Relaxed structures: WMoO6

Hydrostatic pressure was applied to WMoO6. The atoms and the lattice relaxed at each pressure.

WMoO6 (P4/mmm), at 4 GPa, relaxed in PBEsol (VASP):
{"group": "P4/mmm", "cell": {"a": 3.779, "c": 7.557}, "sites": [["Mo", "1a", 0, 0, 0], ["O", "2e", 0, 0.5, 0.5], ["O", "2f", 0, 0.5, 0], ["O", "2g", 0, 0, 0.2493], ["W", "1b", 0, 0, 0.5]]}

WMoO6 (P4/mmm), at 8 GPa, relaxed in PBEsol (VASP):
{"group": "P4/mmm", "cell": {"a": 3.76, "c": 7.518}, "sites": [["Mo", "1a", 0, 0, 0], ["O", "2e", 0, 0.5, 0.5], ["O", "2f", 0, 0.5, 0], ["O", "2g", 0, 0, 0.2492], ["W", "1b", 0, 0, 0.5]]}

WMoO6 (P4/mmm), at 12 GPa, relaxed in PBEsol (VASP):
{"group": "P4/mmm", "cell": {"a": 3.742, "c": 7.483}, "sites": [["Mo", "1a", 0, 0, 0], ["O", "2e", 0, 0.5, 0.5], ["O", "2f", 0, 0.5, 0], ["O", "2g", 0, 0, 0.2491], ["W", "1b", 0, 0, 0.5]]}
